Relaxed structures: TiO2

In TiO2, one Ti atom in 8 was replaced by Na, Mg or Pt. All runs used one cell of 24 atoms, in which the atoms and the lattice relaxed.

TiO2 (Pnma), relaxed in vdW-DF3-opt1 (Quantum ESPRESSO):
{"group": "Pnma", "cell": {"a": 9.321, "b": 2.953, "c": 4.865}, "sites": [["O", "4c", 0.0209, 0.75, 0.2133], ["O", "4c", 0.2382, 0.75, 0.8962], ["Ti", "4c", 0.1351, 0.25, 0.099]]}

TiO2 (Pnma), relaxed in PBE0 (our DFT code):
{"group": "Pnma", "cell": {"a": 9.427, "b": 2.954, "c": 4.891}, "sites": [["O", "4c", 0.032, 0.75, 0.2002], ["O", "4c", 0.2316, 0.75, 0.8563], ["Ti", "4c", 0.1377, 0.25, 0.0671]]}

Na substituting for Ti in TiO2 (Pnma), 1 in 8, spin-polarized, relaxed in HSE06 (our DFT code):
24
Lattice="-0.0351 2.9869 4.9317 -0.0351 -2.9869 4.9317 9.952 0 -0.0721" pbc="T T T"
O 5.405 -0.721 1.505
O 2.987 0.747 1.62
Ti 6.235 0.747 2.391
Ti 3.63 -0.707 2.574
O 7.173 -0.736 3.334
O 4.691 0.747 3.44
O 2.342 -0.606 3.914
O 2.342 2.099 3.914
O 9.603 0.747 3.983
O 9.276 -2.24 4.098
Ti 8.32 -0.818 4.782
Ti 8.32 2.311 4.782
Ti 1.719 0.747 4.915
Na 1.382 -2.24 5.018
O 7.544 0.747 5.745
O 7.596 -2.24 5.835
O 0.155 -0.302 5.781
O 0.155 1.796 5.781
O 5.37 -0.772 6.437
O 2.794 0.747 6.449
Ti 6.208 0.747 7.171
Ti 3.595 -0.786 7.505
O 7.138 -0.757 8.266
O 4.601 0.747 8.256

Na substituting for Ti in TiO2 (Pnma), 1 in 8, spin-polarized, relaxed in PBEsol (our DFT code):
24
Lattice="-0.0438 2.9868 4.9203 -0.0438 -2.9868 4.9203 9.9387 0 -0.0897" pbc="T T T"
O 5.412 -0.72 1.497
O 3.006 0.747 1.543
Ti 6.22 0.747 2.434
Ti 3.618 -0.71 2.52
O 7.144 -0.736 3.371
O 4.655 0.747 3.441
O 2.296 -0.599 3.828
O 2.296 2.093 3.828
O 9.564 0.747 3.939
O 9.245 -2.24 4.063
Ti 8.313 -0.816 4.825
Ti 8.313 2.309 4.825
Ti 1.68 0.747 4.865
Na 1.38 -2.24 4.951
O 0.163 -0.354 5.724
O 0.163 1.848 5.724
O 7.555 0.747 5.783
O 7.611 -2.24 5.881
O 5.368 -0.773 6.418
O 2.793 0.747 6.376
Ti 6.184 0.747 7.197
Ti 3.574 -0.783 7.441
O 4.561 0.747 8.243
O 7.1 -0.757 8.291

Na substituting for Ti in TiO2 (Pnma), 1 in 8, spin-polarized, relaxed in r2SCAN (our DFT code):
24
Lattice="-0.0438 2.9955 4.8858 -0.0438 -2.9955 4.8858 10.001 0 -0.0887" pbc="T T T"
O 5.445 -0.722 1.473
O 3.029 0.749 1.525
Ti 6.252 0.749 2.403
Ti 3.64 -0.713 2.505
O 7.18 -0.738 3.349
O 4.683 0.749 3.418
O 2.306 -0.609 3.805
O 2.306 2.107 3.805
O 9.633 0.749 3.92
O 9.307 -2.247 4.032
Ti 8.368 -0.821 4.777
Ti 1.691 0.749 4.824
Ti 8.368 2.319 4.777
Na 1.377 -2.247 4.928
O 0.171 -0.342 5.727
O 7.607 0.749 5.74
O 0.171 1.84 5.727
O 7.666 -2.247 5.839
O 2.815 0.749 6.327
O 5.401 -0.776 6.359
Ti 6.222 0.749 7.128
Ti 3.596 -0.785 7.39
O 7.136 -0.759 8.234
O 4.591 0.749 8.183

Na substituting for Ti in TiO2 (Pnma), 1 in 8, spin-polarized, relaxed in PBE0 (our DFT code):
24
Lattice="-0.0328 2.985 4.9321 -0.0328 -2.985 4.9321 9.9489 0 -0.0675" pbc="T T T"
O 5.401 -0.721 1.504
O 2.983 0.746 1.633
Ti 6.235 0.746 2.382
Ti 3.63 -0.706 2.585
O 7.177 -0.736 3.326
O 4.695 0.746 3.443
O 2.345 -0.607 3.927
O 2.345 2.099 3.927
O 9.601 0.746 3.989
O 9.279 -2.239 4.099
Ti 8.32 -0.817 4.773
Ti 8.32 2.309 4.773
Ti 1.724 0.746 4.927
Na 1.382 -2.239 5.032
O 7.54 0.746 5.739
O 7.592 -2.239 5.826
O 0.155 -0.299 5.788
O 0.155 1.792 5.788
O 5.368 -0.772 6.436
O 2.794 0.746 6.46
Ti 6.209 0.746 7.165
Ti 3.597 -0.786 7.517
O 7.144 -0.757 8.258
O 4.607 0.746 8.26

Mg substituting for Ti in TiO2 (Pnma), 1 in 8, spin-polarized, relaxed in HSE06 (our DFT code):
24
Lattice="-0.0358 2.9821 4.9353 -0.1222 -2.9635 4.9235 9.6068 0.1403 -0.1522" pbc="T T T"
O 5.132 -0.653 1.461
O 2.702 0.858 1.608
Ti 6.048 0.807 2.246
Ti 3.394 -0.596 2.612
O 6.913 -0.699 3.26
O 4.465 0.829 3.386
O 9.054 -2.242 3.911
O 9.148 0.719 3.928
O 2.165 -0.526 3.989
O 2.188 2.244 3.988
Ti 8.133 2.259 4.74
Ti 8.033 -0.704 4.758
Mg 1.346 -2.088 4.959
Ti 1.401 0.887 5.012
O 7.273 -2.172 5.728
O 7.278 0.799 5.702
O 0.232 2.345 5.742
O 0.18 -0.518 5.769
O 5.045 -0.67 6.383
O 2.506 0.863 6.504
Ti 5.919 0.808 7.183
Ti 3.315 -0.686 7.529
O 6.834 -0.68 8.169
O 4.344 0.834 8.267

Mg substituting for Ti in TiO2 (Pnma), 1 in 8, spin-polarized, relaxed in PBEsol (our DFT code):
24
Lattice="-0.0431 2.9745 4.9533 -0.1214 -2.9574 4.9426 9.5932 0.1271 -0.1595" pbc="T T T"
O 5.108 -0.655 1.444
O 2.689 0.848 1.633
Ti 6.035 0.804 2.227
Ti 3.394 -0.602 2.644
O 6.911 -0.703 3.239
O 4.473 0.821 3.413
O 9.041 -2.225 3.927
O 9.122 0.725 3.909
O 2.164 -0.535 4.019
O 2.177 2.232 4.019
Ti 8.034 -0.728 4.742
Ti 8.109 2.24 4.73
Mg 1.336 -2.094 4.997
Ti 1.393 0.869 5.066
O 7.246 -2.176 5.727
O 7.254 0.796 5.703
O 0.175 -0.514 5.79
O 0.226 2.308 5.786
O 5.019 -0.675 6.387
O 2.5 0.848 6.553
Ti 5.91 0.807 7.174
Ti 3.31 -0.69 7.586
O 6.833 -0.683 8.168
O 4.349 0.825 8.31

Mg substituting for Ti in TiO2 (Pnma), 1 in 8, spin-polarized, relaxed in r2SCAN (our DFT code):
24
Lattice="-0.0457 2.9878 4.9189 -0.1267 -2.9681 4.9068 9.6478 0.1313 -0.1651" pbc="T T T"
O 5.137 -0.655 1.421
O 2.705 0.854 1.617
Ti 6.062 0.807 2.195
Ti 3.411 -0.601 2.631
O 6.942 -0.705 3.214
O 4.495 0.826 3.391
O 9.099 -2.24 3.873
O 9.181 0.724 3.874
O 2.168 -0.539 3.995
O 2.186 2.25 3.995
Ti 8.075 -0.718 4.704
Ti 8.158 2.256 4.69
Mg 1.332 -2.098 4.963
Ti 1.394 0.88 5.025
O 7.295 -2.181 5.682
O 7.3 0.8 5.657
O 0.222 2.335 5.75
O 0.174 -0.521 5.766
O 5.042 -0.674 6.327
O 2.508 0.856 6.507
Ti 5.933 0.81 7.118
Ti 3.319 -0.69 7.53
O 6.857 -0.683 8.107
O 4.369 0.832 8.251

Mg substituting for Ti in TiO2 (Pnma), 1 in 8, spin-polarized, relaxed in PBE0 (our DFT code):
24
Lattice="-0.0356 2.9824 4.9329 -0.123 -2.9621 4.9202 9.6073 0.142 -0.1527" pbc="T T T"
O 5.137 -0.65 1.464
O 2.705 0.859 1.6
Ti 6.049 0.808 2.247
Ti 3.396 -0.593 2.609
O 6.91 -0.699 3.267
O 4.462 0.831 3.383
O 9.05 -2.239 3.905
O 9.145 0.718 3.93
O 2.162 -0.522 3.98
O 2.185 2.244 3.977
Ti 8.136 2.259 4.742
Ti 8.031 -0.7 4.761
Mg 1.346 -2.086 4.948
Ti 1.402 0.89 5.004
O 7.277 -2.171 5.731
O 7.28 0.801 5.706
O 0.233 2.348 5.732
O 0.182 -0.518 5.766
O 5.047 -0.667 6.381
O 2.509 0.864 6.494
Ti 5.919 0.809 7.187
Ti 3.311 -0.683 7.515
O 6.831 -0.677 8.17
O 4.34 0.836 8.261

Pt substituting for Ti in TiO2 (Pnma), 1 in 8, relaxed in HSE06 (our DFT code):
24
Lattice="0.0298 2.9673 4.8573 0.0298 -2.9673 4.8573 9.486 0 0.058" pbc="T T T"
O 5.089 -0.742 1.489
O 2.661 0.742 1.687
Ti 6.074 0.742 2.145
Ti 3.46 -0.721 2.733
O 6.957 -0.749 3.188
O 4.449 0.742 3.425
O 9.242 -2.225 3.907
O 9.187 0.742 3.935
O 2.224 -0.667 4.173
O 2.224 2.151 4.173
Ti 8.196 -0.712 4.596
Ti 8.196 2.195 4.596
Pt 1.325 -2.225 5.081
Ti 1.323 0.742 5.259
O 7.329 -2.225 5.604
O 7.329 0.742 5.609
O 0.283 -0.729 5.862
O 0.283 2.212 5.862
O 5.119 -0.742 6.346
O 2.576 0.742 6.634
Ti 6.067 0.742 7.062
Ti 3.49 -0.763 7.591
O 6.987 -0.734 8.045
O 4.48 0.742 8.271

Pt substituting for Ti in TiO2 (Pnma), 1 in 8, relaxed in PBEsol (our DFT code):
24
Lattice="0.0358 2.9599 4.8534 0.0358 -2.9599 4.8534 9.4996 0 0.0697" pbc="T T T"
O 5.085 -0.742 1.47
O 2.662 0.74 1.705
Ti 6.081 0.74 2.127
Ti 3.476 -0.721 2.755
O 6.976 -0.748 3.172
O 4.475 0.74 3.445
O 9.283 -2.22 3.902
O 9.226 0.74 3.919
O 2.232 -0.662 4.19
O 2.232 2.142 4.19
Ti 8.217 -0.708 4.575
Ti 8.217 2.188 4.575
Pt 1.335 -2.22 5.099
Ti 1.316 0.74 5.295
O 7.34 -2.22 5.583
O 7.349 0.74 5.596
O 0.266 -0.728 5.881
O 0.266 2.208 5.881
O 5.121 -0.738 6.324
O 2.588 0.74 6.658
Ti 6.077 0.74 7.045
Ti 3.512 -0.759 7.609
O 7.012 -0.732 8.025
O 4.512 0.74 8.296

Pt substituting for Ti in TiO2 (Pnma), 1 in 8, relaxed in r2SCAN (our DFT code):
24
Lattice="0.0349 2.9756 4.8407 0.0349 -2.9756 4.8407 9.5209 0 0.0676" pbc="T T T"
O 5.089 -0.745 1.459
O 2.659 0.744 1.732
Ti 6.092 0.744 2.093
Ti 3.482 -0.723 2.777
O 7 -0.752 3.134
O 4.495 0.744 3.444
O 9.31 -2.232 3.88
O 9.254 0.744 3.9
O 2.245 -0.665 4.21
O 2.245 2.153 4.21
Ti 8.238 -0.712 4.534
Ti 8.238 2.2 4.534
Pt 1.331 -2.232 5.103
Ti 1.315 0.744 5.309
O 7.353 -2.232 5.541
O 7.355 0.744 5.55
O 0.259 -0.728 5.872
O 0.259 2.216 5.872
O 5.124 -0.743 6.3
O 2.581 0.744 6.672
Ti 6.089 0.744 6.993
Ti 3.517 -0.764 7.617
O 7.035 -0.736 7.975
O 4.529 0.744 8.277

Pt substituting for Ti in TiO2 (Pnma), 1 in 8, relaxed in vdW-DF3-opt1 (Quantum ESPRESSO):
24
Lattice="0.0283 2.9679 4.8295 0.0283 -2.9679 4.8295 9.4172 0 0.0551" pbc="T T T"
O 4.963 -0.743 1.412
O 2.58 0.742 1.852
Ti 6.01 0.742 1.99
Ti 3.458 -0.722 2.854
O 6.959 -0.748 2.996
O 4.509 0.742 3.467
O 9.261 -2.226 3.827
O 9.212 0.742 3.844
O 2.264 -0.657 4.323
O 2.264 2.141 4.323
Ti 8.157 -0.709 4.426
Ti 8.157 2.193 4.426
Pt 1.305 -2.226 5.165
O 7.223 -2.226 5.397
Ti 1.276 0.742 5.387
O 7.227 0.742 5.409
O 0.18 -0.724 5.886
O 0.18 2.208 5.886
O 4.991 -0.741 6.242
O 2.5 0.742 6.785
Ti 6.001 0.742 6.878
Ti 3.486 -0.762 7.683
O 6.987 -0.736 7.826
O 4.537 0.742 8.284

Pt substituting for Ti in TiO2 (Pnma), 1 in 8, relaxed in PBE0 (our DFT code):
24
Lattice="0.0312 2.9669 4.8555 0.0312 -2.9669 4.8555 9.4875 0 0.0607" pbc="T T T"
O 5.09 -0.742 1.49
O 2.661 0.742 1.69
Ti 6.077 0.742 2.143
Ti 3.462 -0.72 2.736
O 6.96 -0.75 3.187
O 4.45 0.742 3.427
O 9.246 -2.225 3.907
O 9.189 0.742 3.933
O 2.225 -0.666 4.174
O 2.225 2.15 4.174
Ti 8.199 -0.711 4.593
Ti 8.199 2.195 4.593
Pt 1.326 -2.225 5.081
Ti 1.326 0.742 5.261
O 7.332 -2.225 5.602
O 7.332 0.742 5.606
O 0.283 -0.727 5.86
O 0.283 2.211 5.86
O 5.121 -0.742 6.345
O 2.577 0.742 6.635
Ti 6.071 0.742 7.058
Ti 3.493 -0.763 7.592
O 6.991 -0.734 8.042
O 4.482 0.742 8.271
